Crystal record: MgCd3Hg2Zn2Te8 (C2)

MgCd3Hg2Zn2Te8 was derived from Cd2HgZnTe4 (I-4; itself made from CdZnTe2 by substitution) by replacing 25% of the Cd by Mg in an ordered pattern.

How was it computed?
VASP relaxed the cell in PBE, with PBE PAW potentials (Mg, Zn, Cd, Te, Hg), a 450 eV cutoff, Gaussian smearing of 0.02 eV. That geometry also served for the hybrid HSE06@PBE (GPAW).

Computing times, on virtual CPUs of a shared server
Method | k-points | One run
PBE (VASP) | 4×4×3 | not given
GLLB-SC (GPAW) | 4×4×3 | 3.4 min on 6 CPUs
HSE06@PBE (GPAW) | 2×2×2 | 2 min on 6 CPUs
One run is the wall time to compute the 16-atom cell from scratch, at fixed geometry with those k-points, plus any analysis of its bands, orbitals and charges, which differs between methods.

Spin-orbit coupling is left out of the properties listed below, though the crystal holds Hg and Te.

Where are the atoms?
The crystal is monoclinic (C2). Its primitive cell in POSCAR format:
MgCd3Hg2Zn2Te8
1.0
-3.2506 3.2504 6.4991
3.2506 -3.2504 6.4991
6.5033 6.503 0
Zn Mg Cd Te Hg
2 1 3 8 2
Direct
0.0006 0.9993 0.9989
0.4993 0.5006 0.5011
0.4999 0.9999 0.75
0.9999 0.4999 0.25
0.4993 0.5008 0.9992
0.0008 0.9993 0.5008
0.8748 0.8827 0.762
0.3798 0.3822 0.2619
0.3827 0.3748 0.738
0.8822 0.8798 0.2381
0.383 0.8589 0.504
0.8812 0.3573 0.0008
0.3589 0.883 0.996
0.8573 0.3812 0.4992
0.0003 0.5003 0.75
0.4999 0.9999 0.25

What is known of its stability?
At 0 K, the machine-learned potential PET-OMat-S+D3(BJ) finds no imaginary vibration in a supercell of 64 atoms.

What does the calculation predict?
Property | PBE | HSE06@PBE
Band gap (eV) | 0.48 | 1.21
Formation energy (eV/atom) | −0.430 | n/a
Volume per atom (Å³) | 34.35 | n/a

In PBE the gap is direct in this ordered cell; the valence edge is mainly Te p; the conduction edge is mainly Te s and Cd s. Local-orbital PBEsol+D3(BJ) in the program SIESTA disagrees on the formation energy, giving −0.191 eV/atom.